Relaxed structures: TiPtGe

In TiPtGe, every Ge atom was replaced by Si or Sn. Each began in the structure of TiPtGe, and the atoms and the lattice relaxed within its symmetry.

TiPtGe (F-43m), relaxed in GAM (VASP):
{"group": "F-43m", "cell": {"a": 6.01}, "sites": [["Ge", "4b", 0, 0, 0.5], ["Pt", "4c", 0.25, 0.25, 0.25], ["Ti", "4a", 0, 0, 0]]}

TiPtSi (F-43m), relaxed in GAM (VASP):
{"group": "F-43m", "cell": {"a": 5.861}, "sites": [["Pt", "4c", 0.25, 0.25, 0.25], ["Si", "4b", 0, 0, 0.5], ["Ti", "4a", 0, 0, 0]]}

TiPtSn (F-43m), relaxed in GAM (VASP):
{"group": "F-43m", "cell": {"a": 6.272}, "sites": [["Pt", "4c", 0.25, 0.25, 0.25], ["Sn", "4b", 0, 0, 0.5], ["Ti", "4a", 0, 0, 0]]}

TiPtSn (F-43m), held on the lattice of TiPtGe, relaxed in r2SCAN (VASP):
{"group": "F-43m", "cell": {"a": 5.95}, "sites": [["Pt", "4c", 0.25, 0.25, 0.25], ["Sn", "4b", 0, 0, 0.5], ["Ti", "4a", 0, 0, 0]]}

TiPtSn (F-43m), held on the lattice of TiPtGe, relaxed in GAM (VASP):
{"group": "F-43m", "cell": {"a": 6.01}, "sites": [["Pt", "4c", 0.25, 0.25, 0.25], ["Sn", "4b", 0, 0, 0.5], ["Ti", "4a", 0, 0, 0]]}
